Relaxed structures: WCo5Pt6

Films of WCo5Pt6 with (010) faces were cut to different thicknesses. Each has the bulk's composition, and bare surfaces. Indices refer to the conventional cell of the ordered crystal (Cmmm). On the tetragonal axes of the simpler crystal in which Co and W aren't told apart, (010) is of the type {110}. The in-plane lattice was held at the bulk's, and all atoms relaxed.

WCo5Pt6 (Cmmm), spin-polarized, relaxed in PBEsol:
{"group": "Cmmm", "cell": {"a": 3.77, "b": 11.313, "c": 7.459}, "sites": [["Co", "2d", 0, 0, 0.5], ["Co", "4i", 0, 0.3382, 0], ["Co", "4j", 0, 0.3347, 0.5], ["Pt", "4l", 0, 0.5, 0.2535], ["Pt", "8n", 0, 0.1681, 0.2517], ["W", "2a", 0, 0, 0]]}

WCo5Pt6 (Cmmm), spin-polarized, relaxed in r2SCAN+rVV10:
{"group": "Cmmm", "cell": {"a": 3.786, "b": 11.379, "c": 7.554}, "sites": [["Co", "2d", 0, 0, 0.5], ["Co", "4i", 0, 0.3362, 0], ["Co", "4j", 0, 0.334, 0.5], ["Pt", "4l", 0, 0.5, 0.25], ["Pt", "8n", 0, 0.1677, 0.2499], ["W", "2a", 0, 0, 0]]}

The (010) surface of WCo5Pt6 (Cmmm), 5.7 Å film, spin-polarized, relaxed in r2SCAN:
12
Lattice="7.5863 0 0 0 3.7995 0 0 0 16.8025" pbc="T T F"
Co 0 0 6.525
Pt 1.909 1.9 6.511
Pt 5.677 1.9 6.511
Co 3.793 0 6.575
Pt 1.884 0 8.401
Pt 5.702 0 8.401
W 0 1.9 8.401
Co 3.793 1.9 8.401
Co 3.793 0 10.228
Co 0 0 10.278
Pt 1.909 1.9 10.291
Pt 5.677 1.9 10.291

The (010) surface of WCo5Pt6 (Cmmm), 5.7 Å film, spin-polarized, relaxed in PBEsol:
12
Lattice="7.4589 0 0 0 3.7703 0 0 0 16.8025" pbc="T T F"
Pt 1.908 1.885 6.542
Pt 5.551 1.885 6.542
Co 0 0 6.638
Co 3.729 0 6.628
Pt 1.884 0 8.401
Pt 5.574 0 8.401
W 0 1.885 8.401
Co 3.729 1.885 8.401
Co 0 0 10.165
Co 3.729 0 10.175
Pt 1.908 1.885 10.26
Pt 5.551 1.885 10.26

The (010) surface of WCo5Pt6 (Cmmm), 5.7 Å film, spin-polarized, relaxed in r2SCAN+rVV10:
12
Lattice="7.5556 0 0 0 3.7855 0 0 0 16.8025" pbc="T T F"
Co 0 0 6.526
Pt 1.904 1.893 6.512
Pt 5.652 1.893 6.512
Co 3.778 0 6.572
Pt 1.881 0 8.401
Pt 5.675 0 8.401
W 0 1.893 8.401
Co 3.778 1.893 8.401
Co 3.778 0 10.231
Co 0 0 10.277
Pt 1.904 1.893 10.291
Pt 5.652 1.893 10.291

The (010) surface of WCo5Pt6 (Cmmm), 11.3 Å film, spin-polarized, relaxed in r2SCAN:
24
Lattice="7.5863 0 0 0 3.7995 0 0 0 22.4591" pbc="T T F"
Co 0 0 6.42
Pt 1.928 1.9 6.465
Pt 5.659 1.9 6.465
Co 3.793 0 6.559
W 0 1.9 8.271
Pt 1.891 0 8.363
Pt 5.696 0 8.363
Co 3.793 1.9 8.374
Co 0 0 10.203
Co 3.793 0 10.293
Pt 1.86 1.9 10.289
Pt 5.727 1.9 10.289
Pt 1.86 0 12.17
Pt 5.727 0 12.17
Co 3.793 1.9 12.166
Co 0 1.9 12.256
Co 3.793 0 14.085
Pt 1.891 1.9 14.096
Pt 5.696 1.9 14.096
W 0 0 14.188
Co 3.793 1.9 15.9
Pt 1.928 0 15.994
Pt 5.659 0 15.994
Co 0 1.9 16.039

The (010) surface of WCo5Pt6 (Cmmm), 11.3 Å film, spin-polarized, relaxed in PBEsol:
24
Lattice="7.4589 0 0 0 3.7703 0 0 0 22.4591" pbc="T T F"
Pt 1.958 1.885 6.541
Pt 5.501 1.885 6.541
Co 0 0 6.645
Co 3.729 0 6.664
W 0 1.885 8.25
Pt 1.883 0 8.424
Pt 5.576 0 8.424
Co 3.729 1.885 8.4
Co 0 0 10.289
Co 3.729 0 10.308
Pt 1.857 1.885 10.302
Pt 5.602 1.885 10.302
Pt 1.857 0 12.157
Pt 5.602 0 12.157
Co 0 1.885 12.171
Co 3.729 1.885 12.151
Pt 1.883 1.885 14.035
Pt 5.576 1.885 14.035
Co 3.729 0 14.059
W 0 0 14.209
Co 0 1.885 15.814
Co 3.729 1.885 15.796
Pt 1.958 0 15.918
Pt 5.501 0 15.918

The (010) surface of WCo5Pt6 (Cmmm), 11.3 Å film, spin-polarized, relaxed in r2SCAN+rVV10:
24
Lattice="7.5556 0 0 0 3.7855 0 0 0 22.4591" pbc="T T F"
Co 0 0 6.433
Pt 1.923 1.893 6.476
Pt 5.633 1.893 6.476
Co 3.778 0 6.565
W 0 1.893 8.283
Pt 1.887 0 8.372
Pt 5.668 0 8.372
Co 3.778 1.893 8.383
Co 0 0 10.208
Co 3.778 0 10.292
Pt 1.855 1.893 10.292
Pt 5.7 1.893 10.292
Pt 1.855 0 12.167
Pt 5.7 0 12.167
Co 3.778 1.893 12.167
Co 0 1.893 12.251
Co 3.778 0 14.076
Pt 1.887 1.893 14.087
Pt 5.668 1.893 14.087
W 0 0 14.176
Co 3.778 1.893 15.894
Pt 1.923 0 15.983
Pt 5.633 0 15.983
Co 0 1.893 16.026

The (010) surface of WCo5Pt6 (Cmmm), 17.0 Å film, spin-polarized, relaxed in r2SCAN:
36
Lattice="7.5863 0 0 0 3.7995 0 0 0 28.1157" pbc="T T F"
Co 0 0 6.424
Co 3.793 0 6.547
Pt 1.925 1.9 6.459
Pt 5.662 1.9 6.459
W 0 1.9 8.268
Pt 1.895 0 8.359
Pt 5.691 0 8.359
Co 3.793 1.9 8.353
Co 0 0 10.201
Co 3.793 0 10.281
Pt 1.874 1.9 10.266
Pt 5.713 1.9 10.266
Pt 1.889 0 12.141
Pt 5.697 0 12.141
Co 0 1.9 12.215
Co 3.793 1.9 12.154
W 0 0 14.058
Co 3.793 0 14.058
Pt 1.902 1.9 14.058
Pt 5.684 1.9 14.058
Co 0 1.9 15.901
Pt 1.889 0 15.975
Pt 5.697 0 15.975
Co 3.793 1.9 15.962
Co 3.793 0 17.835
Pt 1.874 1.9 17.849
Pt 5.713 1.9 17.849
Co 0 0 17.915
Pt 1.895 0 19.757
Pt 5.691 0 19.757
W 0 1.9 19.847
Co 3.793 1.9 19.763
Co 3.793 0 21.568
Co 0 0 21.691
Pt 1.925 1.9 21.657
Pt 5.662 1.9 21.657

The (010) surface of WCo5Pt6 (Cmmm), 17.0 Å film, spin-polarized, relaxed in PBEsol:
36
Lattice="7.4589 0 0 0 3.7703 0 0 0 28.1157" pbc="T T F"
Pt 1.946 1.885 6.541
Pt 5.513 1.885 6.541
Co 0 0 6.643
Co 3.729 0 6.655
W 0 1.885 8.279
Pt 1.884 0 8.422
Pt 5.575 0 8.422
Co 3.729 1.885 8.392
Co 0 0 10.262
Co 3.729 0 10.293
Pt 1.863 1.885 10.304
Pt 5.596 1.885 10.304
Pt 1.875 0 12.158
Pt 5.584 0 12.158
Co 0 1.885 12.223
Co 3.729 1.885 12.173
W 0 0 14.058
Co 3.729 0 14.058
Pt 1.894 1.885 14.058
Pt 5.565 1.885 14.058
Co 0 1.885 15.892
Co 3.729 1.885 15.943
Pt 1.875 0 15.958
Pt 5.584 0 15.958
Co 3.729 0 17.823
Pt 1.863 1.885 17.812
Pt 5.596 1.885 17.812
Co 0 0 17.854
Pt 1.884 0 19.694
Pt 5.575 0 19.694
Co 3.729 1.885 19.723
W 0 1.885 19.836
Co 0 0 21.472
Co 3.729 0 21.461
Pt 1.946 1.885 21.574
Pt 5.513 1.885 21.574

The (010) surface of WCo5Pt6 (Cmmm), 17.0 Å film, spin-polarized, relaxed in r2SCAN+rVV10:
36
Lattice="7.5556 0 0 0 3.7855 0 0 0 28.1157" pbc="T T F"
Co 0 0 6.445
Pt 1.919 1.893 6.479
Pt 5.637 1.893 6.479
Co 3.778 0 6.564
W 0 1.893 8.289
Pt 1.891 0 8.379
Pt 5.665 0 8.379
Co 3.778 1.893 8.371
Co 0 0 10.216
Co 3.778 0 10.295
Pt 1.869 1.893 10.28
Pt 5.687 1.893 10.28
Pt 1.883 0 12.148
Pt 5.672 0 12.148
Co 0 1.893 12.217
Co 3.778 1.893 12.159
W 0 0 14.058
Co 3.778 0 14.058
Pt 1.898 1.893 14.058
Pt 5.657 1.893 14.058
Co 0 1.893 15.899
Pt 1.883 0 15.968
Pt 5.672 0 15.968
Co 3.778 1.893 15.957
Co 3.778 0 17.821
Pt 1.869 1.893 17.836
Pt 5.687 1.893 17.836
Co 0 0 17.9
Pt 1.891 0 19.737
Pt 5.665 0 19.737
Co 3.778 1.893 19.745
W 0 1.893 19.826
Co 3.778 0 21.551
Pt 1.919 1.893 21.636
Pt 5.637 1.893 21.636
Co 0 0 21.671
